Crystal record: Sc4SiSeS2 (P2/m)

This crystal was built from Y4SiSeS2 (P2/m) by replacing Y by Sc.

How was it computed?
r2SCAN: meta-GGA DFT (our DFT code), gave the structure
PBEsol: plane-wave DFT (our DFT code), relaxed for itself

Computing times, on virtual CPUs of a shared AMD EPYC server
Method | k-points | One run
r2SCAN (our DFT code) | 6×10×6 | 1.7 min on 1 CPU
PBEsol (our DFT code) | 6×10×6 | 53 s on 1 CPU
MS-PBEl (VASP) | 6×10×6 | not given
rSCAN (VASP) | 6×10×6 | not given
HSE06 (our DFT code) | 5×8×5 | 2 min on 4 CPUs
One run is the wall time to compute the 8-atom cell from scratch, at fixed geometry with those k-points, plus any analysis of its bands, orbitals and charges, which differs between methods.

The formation energy's elemental references include the S8 molecule. The resistivity is only the part that phonons cause in a perfect, ordered crystal, by the Boltzmann equation with harmonic phonons and no thermal expansion. In tests, half of 74 compounds measured 1.1 to 2 times r2SCAN's value, or 1.2 to 2.1 times PBEsol's, in part from their defects. A quarter measured more, carbides often several times as much, and a few about a third less than was computed. The mean over directions is the inverse of the mean conductivity, and is near a polycrystal's value.

What does the calculation predict?
Property | Method and value
Formation energy (eV/atom) | r2SCAN gives −1.764, PBEsol gives −1.638
Volume per atom (Å³) | r2SCAN gives 19.13, PBEsol gives 18.39
Resistivity from phonons at 300 K (mean over directions), in μΩ cm | r2SCAN gives 22.6, PBEsol gives 22.4
Bulk modulus (GPa) | PBEsol gives 94

It has no band gap in r2SCAN, and the states at the Fermi level are mainly Sc d. It has none in HSE06 either.

What is known of its stability?
At 0 K, r2SCAN finds no imaginary vibration in a supercell of 96 atoms.

Where are the atoms?
The crystal is monoclinic, P2/m (No. 10), with a = 6.534 Å, b = 3.763 Å, c = 6.592 Å, β = 109.3°. Its sites are Si 1a (0, 0, 0); S 1e (1/2, 1/2, 0), 1g (1/2, 0, 1/2); Se 1f (0, 1/2, 1/2); Sc 2m (0.742, 0, 0.233), 2n (0.250, 1/2, 0.241).